Relaxed structures from a DFT study of interstitial Ar in TiO2 (P42/mnm)

They can include metastable forms and reference structures, such as a clean host or a free molecule. Learned potentials proposed many of the starting structures, and made any amorphous part.

A periodic cell (ArO52Ti26), relaxed in r2SCAN:
79
Lattice="9.1927 0 -2.9531 0 4.5963 -8.8593 4.5963 9.1927 0" pbc="T T T"
O 8.32 5.425 -10.311
Ti 6.971 6.791 -10.326
O 10.081 8.19 -10.33
O 8.306 10.051 -10.325
Ti 11.404 11.453 -10.329
O 10.08 12.822 -10.331
O 1.324 6.038 -8.996
Ti 9.35 4.282 -8.86
Ti 4.631 4.596 -8.881
O 6.029 5.906 -8.881
O 3.16 7.737 -8.858
O 10.645 10.51 -8.87
O 7.808 12.382 -8.91
O 12.336 12.38 -8.868
O 10.547 5.873 -8.848
O 7.781 7.758 -8.817
Ti 4.676 9.071 -8.796
Ti 9.143 9.177 -8.806
O 6.033 10.549 -8.765
O 1.094 3.956 -7.659
O 5.504 3.645 -7.403
O 3.677 5.429 -7.388
O 8.299 5.372 -7.434
Ti 2.11 6.693 -7.425
Ti 7.002 6.725 -7.384
O 5.358 8.05 -7.413
O 10.105 8.207 -7.388
O 3.714 10.003 -7.36
O 12.896 10.013 -7.439
O 8.459 10.119 -7.409
Ti 11.498 11.481 -7.403
Ti 6.859 11.667 -7.443
Ti 11.4 6.696 -7.294
O 3.34 3.098 -5.914
O 7.811 3.166 -5.929
Ti 4.596 4.544 -5.915
O 6.036 5.88 -5.904
O 3.029 7.623 -5.919
O 7.898 7.588 -5.89
Ti 4.214 8.912 -5.922
Ti 9.411 9.139 -5.884
Ar 6.54 9.655 -5.947
O 10.665 10.535 -5.913
O 5.552 11.733 -5.915
Ti 9.099 4.613 -5.831
O 10.515 6.052 -5.784
Ti 6.883 6.811 -4.454
O 12.896 10.062 -4.531
Ti 6.904 2.302 -4.397
Ti 2.268 2.464 -4.402
O 5.538 3.658 -4.414
O 10.091 3.681 -4.44
O 3.688 5.425 -4.423
Ti 11.622 6.855 -4.416
O 5.373 8.069 -4.426
O 10.148 8.273 -4.379
O 8.437 10.114 -4.411
O 8.263 5.431 -4.32
O 1.094 3.946 -4.167
O 6.03 10.54 -3.092
O 3.173 7.712 -2.977
O 7.763 7.78 -2.961
Ti 4.692 9.148 -2.992
Ti 9.149 9.197 -2.99
Ti 13.662 9.223 -3.011
O 6.059 1.35 -2.937
O 7.836 3.117 -2.945
O 3.234 3.195 -2.95
Ti 9.27 4.545 -2.91
Ti 4.666 4.565 -2.909
O 6.017 5.921 -2.916
O 10.622 5.931 -2.938
O 12.418 7.757 -2.914
O 3.711 0.892 -1.48
Ti 2.357 2.347 -1.457
O 5.519 3.634 -1.461
O 3.728 5.45 -1.461
Ti 6.915 6.872 -1.501
O 5.475 8.23 -1.516

A periodic cell (ArO128Ti64, charge +2), relaxed in r2SCAN:
193
Lattice="-9.1927 -9.1927 0 9.1927 -9.1927 0 0 -9.1927 11.8124" pbc="T T T"
O -3.212 -12.421 -0.001
O 5.965 -12.413 0.013
O -5.983 -10.623 0.007
O 3.2 -10.603 0.004
Ti -4.63 -9.221 0.048
O 1.372 -7.796 0.018
O 5.988 -7.836 0
O -1.409 -6.028 0.014
O 3.161 -5.98 0.019
Ti 4.564 -4.585 0.016
Ti -0.026 -0.028 0.001
Ti 4.592 -9.253 0.134
Ti -0.067 -4.596 0.051
Ti 2.318 -16.133 1.427
O -0.899 -12.903 1.427
O -0.92 -17.508 1.464
Ti -2.318 -16.093 1.477
O -3.719 -14.721 1.458
O 0.887 -14.708 1.462
O -5.496 -12.893 1.48
O 3.697 -12.933 1.495
Ti -6.916 -11.501 1.47
Ti -2.311 -11.469 1.462
Ti 2.305 -11.548 1.462
Ti 6.889 -11.543 1.503
O -8.334 -10.13 1.458
O -3.688 -10.094 1.492
O 0.914 -10.108 1.452
O 5.481 -10.134 1.51
O -5.497 -8.285 1.457
O -0.904 -8.32 1.483
O 3.691 -8.306 1.497
Ti -2.322 -6.963 1.457
Ti 2.275 -6.91 1.507
O -3.728 -5.539 1.468
O 0.884 -5.515 1.488
O -0.908 -3.692 1.49
Ti -0.059 -18.435 2.938
O 1.373 -17.049 2.904
O -1.419 -15.199 2.939
O 3.13 -15.197 2.939
Ti -0.058 -13.76 2.869
O -3.145 -12.463 2.909
O -7.788 -12.413 2.93
O 1.388 -12.403 2.945
O -1.336 -10.641 2.922
O 3.192 -10.613 2.949
O 7.744 -10.612 2.946
O -6.032 -10.539 2.936
Ti 0.03 -9.241 2.903
O -1.412 -5.957 2.918
O -3.207 -17.014 2.95
Ti 4.57 -13.915 2.951
Ti -4.575 -13.792 2.956
O 5.997 -12.474 2.977
Ti 4.585 -9.202 3.034
O -3.168 -7.801 2.973
O 1.414 -7.813 2.961
O 3.195 -5.995 2.955
Ti 0.079 -4.578 2.984
Ti -4.547 -9.226 3.064
O -3.635 -10.213 4.241
Ti 2.104 -16.147 4.345
O 0.828 -19.321 4.402
O -0.922 -17.503 4.413
Ti -2.318 -16.098 4.426
O -3.709 -14.709 4.428
O 0.871 -14.727 4.378
O -0.871 -12.93 4.416
O 3.697 -12.9 4.394
O 8.313 -12.87 4.425
O -5.449 -12.848 4.429
Ti -2.309 -11.482 4.389
Ti 2.281 -11.481 4.41
Ti 6.889 -11.538 4.421
Ti -6.849 -11.429 4.44
O 0.922 -10.098 4.423
O 5.48 -10.132 4.446
O -0.845 -8.279 4.403
O 3.702 -8.304 4.445
Ti -2.134 -6.851 4.372
Ti 2.314 -6.892 4.428
O 0.894 -5.521 4.431
O 3.726 -17.328 4.464
O 5.351 -14.892 4.54
Ti 0.026 -13.839 5.812
Ti 0.046 -22.931 5.925
O -1.437 -19.805 5.908
O 2.995 -19.745 5.879
Ti -0.064 -18.444 5.887
O -3.208 -17.006 5.904
O 1.343 -17.018 5.899
Ti 4.488 -16.505 5.931
O -5.988 -15.168 5.906
O -1.398 -15.217 5.896
O 3.109 -15.178 5.896
O 7.786 -15.092 5.886
Ti -4.584 -13.766 5.899
Ti 4.541 -13.608 5.912
O -3.096 -12.463 5.909
O -7.786 -12.432 5.899
O 1.4 -12.434 5.895
O 5.997 -12.437 5.912
O -1.351 -10.619 5.864
O 3.188 -10.62 5.916
Ti 0.029 -9.177 5.877
O -2.971 -7.83 5.909
O 1.452 -7.819 5.892
Ti -4.602 -18.414 5.959
Ar -3.953 -10.128 6.903
Ti 2.289 -20.613 7.322
O 5.347 -14.881 7.265
Ti -2.061 -11.678 7.321
O -0.742 -8.131 7.319
O -0.881 -22.065 7.39
Ti -2.301 -20.704 7.425
O -3.706 -19.32 7.392
O 0.835 -19.313 7.394
O -5.493 -17.495 7.39
O -0.925 -17.503 7.383
O 3.696 -17.269 7.422
Ti -6.868 -16.071 7.354
Ti -2.323 -16.101 7.372
Ti 7.093 -16.016 7.41
O -8.302 -14.709 7.389
O -3.699 -14.686 7.388
O 0.863 -14.704 7.397
O -0.847 -13 7.35
O 3.68 -12.906 7.411
O -5.47 -12.844 7.359
Ti 2.255 -11.501 7.384
O 0.859 -10.125 7.374
Ti 2.047 -16.108 7.455
O -1.819 -10.03 8.442
O -3.197 -21.669 8.832
O 3.186 -19.698 8.835
O -7.78 -17.014 8.846
O 5.999 -17.016 8.819
Ti -4.61 -13.772 8.835
O -3.194 -12.319 8.79
O 3.178 -10.613 8.841
Ti 0.048 -22.936 8.868
O 1.415 -21.588 8.869
O -1.437 -19.807 8.87
Ti -4.6 -18.414 8.9
Ti -0.069 -18.42 8.857
O -3.213 -17.002 8.859
O 1.355 -17.022 8.912
O -5.995 -15.18 8.855
O -1.4 -15.215 8.852
O 3.107 -15.171 8.888
O 7.77 -15.149 8.907
Ti 4.562 -13.897 8.88
Ti -0.039 -13.813 8.945
O 1.365 -12.407 8.877
Ti 0.04 -9.18 8.866
Ti 4.43 -18.192 9.035
O -0.986 -11.021 9.103
O 0.901 -23.906 10.316
O -0.896 -22.091 10.335
O 3.716 -22.06 10.324
Ti 2.288 -20.684 10.318
O -3.714 -19.325 10.331
O 0.884 -19.301 10.333
O 5.418 -19.261 10.319
O -5.507 -17.504 10.341
O -0.925 -17.506 10.341
O 8.277 -17.529 10.307
Ti -6.903 -16.132 10.305
Ti -2.324 -16.095 10.329
O -3.691 -14.672 10.319
O 5.453 -14.75 10.335
O 3.698 -12.917 10.31
Ti 2.287 -11.5 10.333
Ti -2.337 -20.741 10.351
O 3.657 -17.42 10.424
Ti 6.849 -16.145 10.351
Ti 2.234 -16.004 10.403
O 0.866 -14.693 10.361
O -0.981 -12.996 10.378
Ti -2.47 -11.501 10.395
O 0.979 -10.039 10.37
O 1.371 -26.176 11.799
O -1.412 -24.414 11.793
Ti 0.004 -23.044 11.785
O 1.416 -21.604 11.79
O -1.413 -19.808 11.791
O 7.739 -19.804 11.801
Ti -0.004 -18.404 11.788
O -3.21 -17.005 11.8
O -6.007 -15.196 11.786
Ti -4.645 -13.838 11.797
O 1.378 -12.402 11.801

A periodic cell (ArO52Ti26, charge +2), relaxed in HSE06:
79
Lattice="9.1927 0 -2.9531 0 4.5963 -8.8593 4.5963 9.1927 0" pbc="T T T"
Ti 6.959 7.072 -10.488
O 8.314 5.567 -10.364
O 10.143 8.345 -10.427
O 8.295 10.125 -10.41
Ti 11.489 11.589 -10.353
O 10.124 13.012 -10.304
Ti 9.419 9.19 -8.996
Ti 9.168 4.707 -8.886
Ti 5.014 4.971 -8.87
O 1.43 5.99 -8.864
O 10.597 6.035 -8.904
O 3.188 7.831 -8.874
O 7.88 7.949 -8.935
Ti 4.524 9.207 -8.881
O 5.999 10.627 -8.874
O 10.651 10.658 -8.919
O 12.379 12.459 -8.853
Ar 7.632 12.769 -8.886
O 6.194 6.233 -8.829
O 8.433 10.496 -7.745
O 5.49 3.791 -7.435
O 3.783 5.607 -7.417
O 8.319 5.597 -7.415
Ti 2.352 6.844 -7.388
Ti 7.081 7.31 -7.422
O 5.472 8.355 -7.364
O 10.041 8.375 -7.394
O 3.712 10.148 -7.405
O 12.817 10.093 -7.361
Ti 11.576 11.538 -7.405
O 5.402 12.868 -7.38
Ti 11.449 6.893 -7.346
Ti 6.597 11.324 -7.161
O 7.68 9.619 -6.938
O 3.09 3.132 -5.951
Ti 9.103 4.657 -5.975
O 7.775 3.252 -5.944
Ti 4.632 4.605 -5.938
O 5.978 6.039 -5.937
O 10.565 6.074 -5.901
O 3.133 7.836 -5.907
Ti 4.429 9.178 -5.884
O 10.582 10.661 -5.919
O 7.896 7.688 -5.778
Ti 9.291 9.272 -5.799
O 5.777 10.679 -5.703
Ti 6.792 6.883 -4.573
O 5.425 3.714 -4.479
O 10.104 3.75 -4.468
O 3.641 5.495 -4.469
Ti 11.491 6.934 -4.458
O 5.455 8.319 -4.451
O 8.292 0.927 -4.446
Ti 6.875 2.274 -4.441
Ti 2.253 2.393 -4.373
O 0.893 3.795 -4.414
O 8.283 5.508 -4.435
O 10.069 8.368 -4.393
O 8.294 10.13 -4.374
Ti 9.25 4.697 -3.071
O 5.926 5.928 -3.073
O 6.053 1.516 -2.953
O 7.82 3.271 -3.028
Ti 4.468 4.544 -3.001
O 10.593 6.087 -2.958
O 3.156 7.812 -2.982
O 12.361 7.849 -2.979
Ti 13.712 9.197 -2.969
O 1.402 1.411 -2.92
O 3.156 3.226 -2.936
O 7.706 7.795 -2.873
Ti 8.983 9.145 -2.904
Ti 4.65 9.175 -2.926
Ti 6.75 6.575 -1.67
O 3.799 1.022 -1.456
O 5.496 3.784 -1.505
O 3.681 5.532 -1.496
O 5.413 8.261 -1.5
Ti 2.227 2.32 -1.434

A periodic cell (ArO52Ti26, charge +1, net moment 1 μB), relaxed in HSE06:
79
Lattice="9.1927 0 -2.9531 0 4.5963 -8.8593 4.5963 9.1927 0" pbc="T T T"
Ti 6.935 7.043 -10.493
O 8.302 5.521 -10.368
O 10.102 8.374 -10.35
O 8.251 10.13 -10.395
Ti 11.473 11.508 -10.33
O 10.104 12.983 -10.278
O 7.92 7.862 -8.991
Ti 9.212 4.629 -8.92
O 1.405 6.03 -8.86
O 10.59 6.035 -8.893
O 3.18 7.854 -8.863
Ti 4.528 9.189 -8.885
O 6.031 10.635 -8.873
O 10.717 10.578 -8.934
Ar 7.49 12.944 -8.899
Ti 5.019 4.952 -8.825
O 6.193 6.217 -8.814
Ti 9.11 9.383 -8.811
O 12.369 12.45 -8.846
O 8.619 10.948 -7.903
O 5.523 3.811 -7.421
O 3.797 5.624 -7.397
O 8.331 5.59 -7.396
Ti 2.189 7.003 -7.373
Ti 11.364 6.991 -7.355
Ti 7.109 7.329 -7.41
O 5.485 8.338 -7.383
O 10.077 8.382 -7.392
O 3.744 10.141 -7.41
O 12.866 10.113 -7.378
Ti 11.557 11.537 -7.413
O 5.401 12.853 -7.362
Ti 6.774 11.22 -7.215
O 7.777 9.428 -7.098
Ti 4.5 4.672 -5.974
Ti 9.059 4.7 -5.957
O 3.108 3.177 -5.932
O 7.78 3.229 -5.943
O 5.988 6.06 -5.945
O 10.57 6.054 -5.907
O 3.153 7.837 -5.905
Ti 4.463 9.16 -5.875
O 10.578 10.63 -5.92
O 5.917 10.593 -5.771
O 7.934 7.649 -5.743
Ti 9.267 9.236 -5.747
Ti 6.787 6.853 -4.577
Ti 6.821 2.317 -4.46
O 5.448 3.708 -4.467
O 3.663 5.496 -4.46
Ti 11.519 6.895 -4.467
O 12.888 10.107 -4.45
Ti 2.218 2.422 -4.389
O 0.881 3.746 -4.423
O 10.11 3.744 -4.443
O 8.274 5.47 -4.418
O 5.454 8.304 -4.448
O 10.074 8.329 -4.369
O 8.305 10.107 -4.391
O 5.928 5.928 -3.061
O 6.047 1.479 -2.968
O 3.157 3.224 -2.953
O 7.819 3.245 -3.016
Ti 4.482 4.525 -3.049
Ti 9.282 4.628 -3.022
O 10.59 6.054 -2.95
O 3.146 7.815 -2.976
O 12.36 7.826 -2.982
Ti 13.649 9.177 -2.962
O 1.413 1.408 -2.92
O 7.719 7.808 -2.852
Ti 9.02 9.142 -2.877
Ti 4.636 9.198 -2.923
Ti 6.725 6.645 -1.686
O 3.816 1.053 -1.47
O 5.498 3.761 -1.5
O 3.695 5.525 -1.496
O 5.388 8.235 -1.524
Ti 2.245 2.305 -1.43

A periodic cell (ArO52Ti26), relaxed in HSE06:
79
Lattice="9.1927 0 -2.9531 0 4.5963 -8.8593 4.5963 9.1927 0" pbc="T T T"
O 8.497 5.687 -10.628
Ti 6.97 6.948 -10.394
Ti 11.695 11.475 -10.401
O 10.018 12.749 -10.358
O 9.985 8.334 -10.336
O 8.39 10.383 -10.21
Ti 4.498 9.176 -8.951
O 7.189 5.783 -8.863
O 1.5 5.94 -8.906
O 5.921 10.571 -8.857
O 10.611 10.642 -8.864
Ti 9.265 11.991 -8.881
O 12.377 12.424 -8.855
O 7.528 12.466 -8.86
Ti 4.66 13.769 -8.879
Ti 8.907 4.906 -8.84
Ar 4.837 5.854 -8.842
O 10.363 6.159 -8.781
O 3.074 7.835 -8.838
O 7.639 8.081 -8.849
Ti 9.148 9.063 -8.818
O 8.397 10.338 -7.464
O 5.416 3.54 -7.366
Ti 2.188 6.877 -7.368
O 5.429 8.232 -7.387
O 3.703 10.088 -7.385
O 12.861 10.09 -7.418
O 0.783 3.732 -7.33
Ti 6.952 6.902 -7.308
O 10.018 8.342 -7.34
Ti 6.644 11.545 -7.317
Ti 11.693 11.521 -7.324
O 8.434 5.62 -7.057
O 3.355 5.532 -6.936
Ti 4.503 4.614 -5.962
O 5.984 5.979 -5.971
O 3.097 3.185 -5.901
O 7.796 3.216 -5.864
Ti 9.326 4.517 -5.932
O 10.665 5.986 -5.86
O 12.327 7.841 -5.931
O 3.093 7.856 -5.885
O 7.743 7.851 -5.91
Ti 4.618 9.031 -5.927
Ti 9.203 9.365 -5.911
O 5.941 10.568 -5.912
O 10.636 10.61 -5.872
O 0.816 3.753 -4.493
Ti 11.396 7.007 -4.483
O 10.057 8.336 -4.481
O 8.253 10.13 -4.487
Ti 2.241 2.344 -4.446
Ti 6.845 2.298 -4.378
O 5.426 3.67 -4.407
O 3.682 5.533 -4.397
O 8.289 5.54 -4.377
Ti 2.312 6.897 -4.418
Ti 6.944 6.873 -4.438
O 5.44 8.28 -4.439
O 12.877 10.108 -4.441
O 10.048 3.741 -4.328
O 1.226 1.528 -3.008
O 3.066 3.294 -3.002
Ti 4.526 4.545 -2.998
Ti 9.225 4.74 -2.963
O 5.984 5.952 -2.973
O 10.638 6.022 -2.963
O 7.725 7.778 -3.001
O 12.4 7.822 -2.972
Ti 4.564 9.274 -2.958
O 6.025 1.41 -2.896
O 7.742 3.296 -2.931
Ti 9.061 9.174 -2.925
O 3.43 0.966 -1.929
O 5.46 8.299 -1.583
Ti 2.239 2.295 -1.479
O 5.411 3.644 -1.469
O 3.709 5.507 -1.476
Ti 6.697 6.817 -1.508

A periodic cell (ArO52Ti26, charge +1, net moment 1 μB), relaxed in DD-RSH-CAM:
79
Lattice="9.1927 0 -2.9531 0 4.5963 -8.8593 4.5963 9.1927 0" pbc="T T T"
Ti 6.944 7.038 -10.484
O 8.302 5.527 -10.367
O 10.098 8.376 -10.353
O 8.247 10.114 -10.414
Ti 11.485 11.511 -10.331
O 10.101 12.986 -10.271
O 7.897 7.882 -8.973
Ti 9.209 4.639 -8.914
O 1.41 6.046 -8.863
O 10.593 6.043 -8.895
O 3.181 7.849 -8.863
Ti 4.524 9.194 -8.887
O 6.025 10.635 -8.877
O 10.724 10.585 -8.933
Ar 7.469 12.965 -8.899
Ti 5.015 4.956 -8.825
O 6.192 6.222 -8.819
Ti 9.134 9.373 -8.822
O 12.369 12.441 -8.848
O 8.593 10.957 -7.98
O 5.527 3.819 -7.425
O 3.8 5.616 -7.394
O 8.34 5.58 -7.394
Ti 2.197 7 -7.379
Ti 11.38 6.987 -7.36
Ti 7.09 7.321 -7.406
O 5.495 8.349 -7.382
O 10.077 8.382 -7.389
O 3.738 10.133 -7.409
O 12.868 10.11 -7.38
Ti 11.548 11.538 -7.412
O 5.392 12.865 -7.364
Ti 6.789 11.21 -7.222
O 7.806 9.467 -7.074
Ti 4.526 4.675 -5.966
Ti 9.076 4.687 -5.959
O 3.112 3.152 -5.935
O 7.776 3.225 -5.946
O 5.982 6.059 -5.929
O 10.572 6.06 -5.909
O 3.149 7.837 -5.906
Ti 4.472 9.163 -5.868
O 10.568 10.635 -5.921
O 7.915 7.653 -5.752
O 5.915 10.593 -5.776
Ti 9.273 9.225 -5.748
Ti 6.797 6.851 -4.566
Ti 6.832 2.315 -4.456
O 5.447 3.709 -4.464
O 3.665 5.482 -4.462
Ti 11.507 6.889 -4.462
Ti 2.221 2.407 -4.395
O 0.882 3.743 -4.429
O 10.108 3.747 -4.445
O 8.279 5.47 -4.426
O 5.449 8.304 -4.445
O 10.07 8.322 -4.361
O 8.31 10.09 -4.378
O 12.883 10.102 -4.449
O 5.928 5.936 -3.054
O 6.054 1.492 -2.965
O 3.154 3.222 -2.96
O 7.816 3.242 -3.017
Ti 4.486 4.522 -3.038
Ti 9.269 4.632 -3.017
O 3.14 7.81 -2.973
O 12.356 7.825 -2.979
Ti 13.651 9.169 -2.955
O 1.41 1.411 -2.918
O 10.595 6.052 -2.95
O 7.715 7.8 -2.851
Ti 9.027 9.145 -2.871
Ti 4.624 9.2 -2.92
Ti 6.73 6.643 -1.68
O 3.813 1.046 -1.469
O 5.495 3.76 -1.501
O 3.691 5.517 -1.494
O 5.381 8.245 -1.523
Ti 2.241 2.318 -1.439

A periodic cell (ArO52Ti26), relaxed in DD-RSH-CAM:
79
Lattice="9.1927 0 -2.9531 0 4.5963 -8.8593 4.5963 9.1927 0" pbc="T T T"
O 8.485 5.668 -10.618
Ti 6.981 6.946 -10.397
Ti 11.691 11.475 -10.408
O 10.009 12.74 -10.363
O 9.989 8.347 -10.331
O 8.389 10.375 -10.212
O 7.193 5.808 -8.858
O 1.484 5.955 -8.902
O 7.651 8.077 -8.85
Ti 4.505 9.169 -8.943
O 5.912 10.577 -8.863
O 10.607 10.659 -8.865
Ti 9.268 11.996 -8.881
O 7.528 12.437 -8.859
O 12.37 12.428 -8.855
Ti 8.893 4.907 -8.836
Ar 4.836 5.85 -8.842
O 10.364 6.159 -8.787
O 3.082 7.827 -8.841
Ti 9.132 9.075 -8.817
O 8.401 10.326 -7.464
O 5.408 3.531 -7.365
Ti 2.191 6.883 -7.363
O 5.43 8.24 -7.382
O 3.701 10.088 -7.386
O 12.862 10.094 -7.413
O 0.783 3.729 -7.347
Ti 6.958 6.908 -7.299
O 10.019 8.348 -7.345
Ti 6.636 11.55 -7.322
Ti 11.687 11.518 -7.319
O 8.43 5.612 -7.063
O 3.358 5.544 -6.931
Ti 4.487 4.615 -5.958
O 5.99 5.983 -5.967
O 3.087 3.184 -5.905
O 7.799 3.21 -5.87
Ti 9.322 4.527 -5.927
O 10.661 5.995 -5.863
O 7.75 7.839 -5.902
O 12.327 7.833 -5.931
O 3.098 7.852 -5.879
Ti 4.611 9.044 -5.924
Ti 9.218 9.356 -5.91
O 5.938 10.574 -5.913
O 10.638 10.615 -5.87
O 0.817 3.755 -4.478
Ti 11.406 7.005 -4.483
O 10.061 8.338 -4.481
O 8.259 10.125 -4.49
Ti 2.236 2.344 -4.449
Ti 6.843 2.31 -4.377
O 5.427 3.676 -4.407
O 3.678 5.523 -4.394
O 8.293 5.539 -4.37
Ti 2.305 6.894 -4.421
Ti 6.94 6.861 -4.433
O 5.437 8.289 -4.444
O 12.882 10.102 -4.447
O 10.054 3.747 -4.336
O 1.234 1.518 -3.009
O 3.073 3.282 -3.005
Ti 4.522 4.544 -2.99
Ti 9.242 4.73 -2.962
O 5.982 5.955 -2.971
O 10.642 6.026 -2.966
O 7.72 7.777 -3
O 12.399 7.818 -2.972
Ti 4.567 9.268 -2.963
O 6.032 1.423 -2.9
O 7.755 3.286 -2.934
Ti 9.046 9.175 -2.934
O 3.428 0.97 -1.932
O 5.46 8.3 -1.576
Ti 2.243 2.293 -1.485
O 5.418 3.648 -1.466
O 3.711 5.493 -1.476
Ti 6.7 6.82 -1.508
Ti 4.656 9.187 -0.029

A periodic cell (ArO52Ti26, charge +2), relaxed in HSE06:
79
Lattice="9.1927 0 -2.9531 0 4.5963 -8.8593 4.5963 9.1927 0" pbc="T T T"
Ti 6.952 7.068 -10.49
O 8.312 5.572 -10.36
O 10.122 8.351 -10.408
O 8.276 10.119 -10.433
Ti 11.483 11.568 -10.34
O 10.105 12.99 -10.296
Ti 9.377 9.181 -8.969
Ti 9.186 4.71 -8.896
Ti 5.009 4.942 -8.872
O 1.421 6.003 -8.86
O 10.589 6.039 -8.897
O 3.185 7.837 -8.868
O 7.862 7.947 -8.907
Ti 4.523 9.209 -8.866
O 5.978 10.632 -8.878
O 10.664 10.635 -8.927
O 12.37 12.455 -8.852
Ar 7.566 12.828 -8.903
O 6.183 6.212 -8.842
O 8.416 10.587 -7.85
O 5.487 3.787 -7.434
O 3.782 5.614 -7.409
O 8.31 5.589 -7.408
Ti 2.348 6.859 -7.395
Ti 11.47 6.897 -7.35
Ti 7.057 7.254 -7.412
O 5.492 8.36 -7.364
O 10.053 8.388 -7.391
O 3.715 10.145 -7.404
O 12.822 10.097 -7.362
Ti 11.571 11.532 -7.416
O 5.387 12.878 -7.372
Ti 6.633 11.321 -7.17
O 7.779 9.73 -6.928
O 3.084 3.145 -5.952
Ti 9.098 4.654 -5.982
O 7.772 3.249 -5.946
Ti 4.654 4.65 -5.945
O 5.99 6.045 -5.938
O 10.568 6.069 -5.908
O 3.14 7.837 -5.908
Ti 4.445 9.179 -5.871
O 10.565 10.65 -5.922
O 7.88 7.723 -5.799
Ti 9.351 9.231 -5.756
O 5.802 10.655 -5.713
O 8.283 0.929 -4.452
O 5.427 3.711 -4.48
O 10.099 3.746 -4.472
O 3.648 5.498 -4.468
Ti 6.829 6.911 -4.549
Ti 11.514 6.89 -4.461
Ti 6.885 2.275 -4.446
Ti 2.261 2.4 -4.395
O 0.894 3.783 -4.416
O 8.287 5.522 -4.442
O 5.454 8.312 -4.449
O 10.075 8.337 -4.35
O 8.308 10.118 -4.359
Ti 9.253 4.693 -3.064
O 5.92 5.929 -3.083
O 6.056 1.516 -2.951
O 7.816 3.267 -3.038
Ti 4.487 4.516 -3.014
O 10.597 6.063 -2.956
O 3.151 7.814 -2.976
O 12.358 7.845 -2.977
Ti 13.684 9.177 -2.959
O 1.404 1.407 -2.92
O 3.157 3.222 -2.938
O 7.689 7.791 -2.88
Ti 4.659 9.181 -2.92
Ti 8.969 9.154 -2.892
Ti 6.736 6.554 -1.665
O 3.8 1.028 -1.455
O 5.505 3.785 -1.504
O 3.683 5.523 -1.497
O 5.392 8.261 -1.502
Ti 2.21 2.322 -1.435

A periodic cell (ArO52Ti26, charge +2), relaxed in DD-RSH-CAM:
79
Lattice="9.1927 0 -2.9531 0 4.5963 -8.8593 4.5963 9.1927 0" pbc="T T T"
Ti 6.957 7.069 -10.483
O 8.317 5.561 -10.357
O 10.121 8.363 -10.402
O 8.271 10.116 -10.436
Ti 11.486 11.566 -10.343
O 10.109 12.995 -10.291
Ti 9.364 9.198 -8.969
Ti 9.189 4.703 -8.895
Ti 4.994 4.946 -8.873
O 1.428 6.011 -8.863
O 10.596 6.046 -8.898
O 6.178 6.207 -8.853
O 3.189 7.832 -8.871
O 7.863 7.941 -8.899
Ti 4.523 9.212 -8.873
O 5.986 10.634 -8.881
O 10.666 10.635 -8.928
O 12.369 12.447 -8.853
Ar 7.564 12.829 -8.901
O 8.419 10.591 -7.852
O 5.492 3.805 -7.436
O 3.784 5.612 -7.413
O 8.321 5.576 -7.411
Ti 2.343 6.867 -7.398
Ti 11.47 6.902 -7.355
Ti 7.042 7.235 -7.416
O 5.499 8.365 -7.371
O 10.045 8.402 -7.392
O 3.716 10.135 -7.406
O 12.825 10.094 -7.371
Ti 11.56 11.527 -7.413
O 5.392 12.874 -7.376
Ti 6.635 11.318 -7.166
O 7.782 9.74 -6.927
O 7.772 3.243 -5.951
Ti 9.108 4.653 -5.975
O 3.076 3.13 -5.944
Ti 4.65 4.651 -5.942
O 5.986 6.043 -5.93
O 10.575 6.07 -5.913
O 3.142 7.832 -5.91
Ti 4.453 9.177 -5.876
O 10.568 10.649 -5.91
O 7.855 7.726 -5.813
Ti 9.336 9.237 -5.753
O 5.803 10.652 -5.723
O 5.422 3.72 -4.479
O 10.1 3.75 -4.465
O 3.649 5.495 -4.463
Ti 6.829 6.903 -4.549
Ti 11.509 6.897 -4.46
O 8.284 0.929 -4.446
Ti 6.892 2.287 -4.437
Ti 2.252 2.393 -4.387
O 0.891 3.777 -4.417
O 8.293 5.518 -4.447
O 5.447 8.312 -4.445
O 10.068 8.336 -4.359
O 8.31 10.104 -4.348
Ti 9.25 4.686 -3.058
O 5.924 5.934 -3.076
O 7.819 3.271 -3.029
Ti 4.486 4.526 -3.014
O 10.598 6.067 -2.962
O 3.148 7.809 -2.975
O 12.359 7.836 -2.975
Ti 13.69 9.179 -2.962
O 1.402 1.411 -2.916
O 6.069 1.529 -2.949
O 3.156 3.222 -2.944
O 7.692 7.784 -2.883
Ti 8.983 9.143 -2.89
Ti 4.643 9.185 -2.921
Ti 6.741 6.566 -1.668
O 3.798 1.015 -1.457
O 5.507 3.787 -1.505
O 3.684 5.517 -1.495
O 5.391 8.27 -1.503
Ti 2.221 2.332 -1.441
